Computed properties of Pt4FeAl3 (P3m1)

Pt4FeAl3 was derived from Rh4CoAl3 (P3m1; itself made from Rh by substitution) by replacing Rh by Pt, then replacing Co by Fe.

We optimised the atoms and lattice with plane-wave PBEsol in VASP, keeping the symmetry. For comparison we relaxed it with the machine-learned potential MACE-MPA-0.

Computing times, on virtual CPUs of a shared server
Method | k-points | One run
PBEsol (VASP) | 16×16×3 | 3 min on 8 CPUs
MACE-MPA-0 | n/a | under 1 s on 1 CPU
One run is the wall time to compute the 8-atom cell from scratch, at fixed geometry with those k-points, plus any analysis of its bands, orbitals and charges, which differs between methods.

The density of states is a broadened average over interpolated bands, and can be 20% or more from the value at the Fermi level itself. The spins were started parallel, and another order may lie lower.

The crystal is trigonal (P3m1). Its primitive cell in extended XYZ format, in Å:
8
Lattice="2.847 0 0 -1.4235 2.4656 0 0 0 16.3509" pbc="T T T"
Al 1.424 0.822 2.021
Al 0 0 6.068
Al 0 1.644 12.362
Fe 0 0 14.31
Pt 0 1.644 0.036
Pt 0 1.644 4.049
Pt 0 1.644 7.994
Pt 1.424 0.822 10.388

Formation energy (eV/atom): PBEsol gives −0.535, MACE-MPA-0 gives −0.562
Spin moment per atom (μB): PBEsol gives 0.31
Volume per atom (Å³): PBEsol gives 14.35, MACE-MPA-0 gives 14.75
Bulk modulus (GPa): MACE-MPA-0 gives 168
Density of states at E_F (states/eV per atom): PBEsol gives 0.53

It has no band gap in PBEsol, and the states at the Fermi level are mainly Pt d and Fe d.

At 0 K, MACE-MPA-0 finds no imaginary vibration in a supercell of 32 atoms.